Computed properties of Mg4Se3Te (P3m1)

Mg4Se3Te was built from Cd4Se3Te (P3m1; itself made from CdSe by substitution) by replacing Cd by Mg.

PBEsol: plane-wave DFT (GPAW), gave the structure
HSE06: hybrid DFT (VASP), at the PBEsol geometry
SevenNet-0+D3(BJ): machine-learned potential, relaxed for itself
r2SCAN: meta-GGA DFT (VASP), at the PBEsol geometry

Computing times, on virtual CPUs of a shared server
Method | k-points | One run
PBEsol (GPAW) | 7×7×2 | 5.2 min on 2 CPUs
r2SCAN (VASP) | 7×7×2 | not given
HSE06 (VASP) | 4×4×1 | not given
SevenNet-0+D3(BJ) | n/a | under 1 s on 1 CPU
One run is the wall time to compute the 8-atom cell from scratch, at fixed geometry with those k-points, plus any analysis of its bands, orbitals and charges, which differs between methods.

Spin-orbit coupling is left out of the properties listed below, though the crystal holds Te.

The crystal is trigonal (P3m1). Its primitive cell in fractional coordinates:
a, b, c = 4.304, 4.304, 13.867 Å; α, β, γ = 90°, 90°, 120°
Se 0.6667 0.3333 0.4502
Se 0.6667 0.3333 0.9299
Se 0.3333 0.6667 0.6901
Mg 0.6667 0.3333 0.2646
Mg 0.3333 0.6667 0.5044
Mg 0.6667 0.3333 0.7442
Mg 0.3333 0.6667 0.9835
Te 0.3333 0.6667 0.1849

Property | Method and value
Band gap (eV) | PBEsol gives 1.61, HSE06 gives 2.58, r2SCAN gives 2.33
Formation energy (eV/atom) | PBEsol gives −1.104, SevenNet-0+D3(BJ) gives −1.116
Volume per atom (Å³) | PBEsol gives 27.80, SevenNet-0+D3(BJ) gives 27.51
Bulk modulus (GPa) | SevenNet-0+D3(BJ) gives 48
Harmonic-mean electron mass (m_e) | PBEsol gives 0.188, r2SCAN gives 0.219
Harmonic-mean hole mass (m_e) | PBEsol gives 0.50, r2SCAN gives 0.55
Highest TO phonon at Γ (cm⁻¹) | PBEsol gives 316, SevenNet-0+D3(BJ) gives 307

In PBEsol the gap is direct; the valence edge is mainly Te p; the conduction edge is mainly Se s and Mg s.

At 0 K, PBEsol finds no imaginary vibration at the zone centre.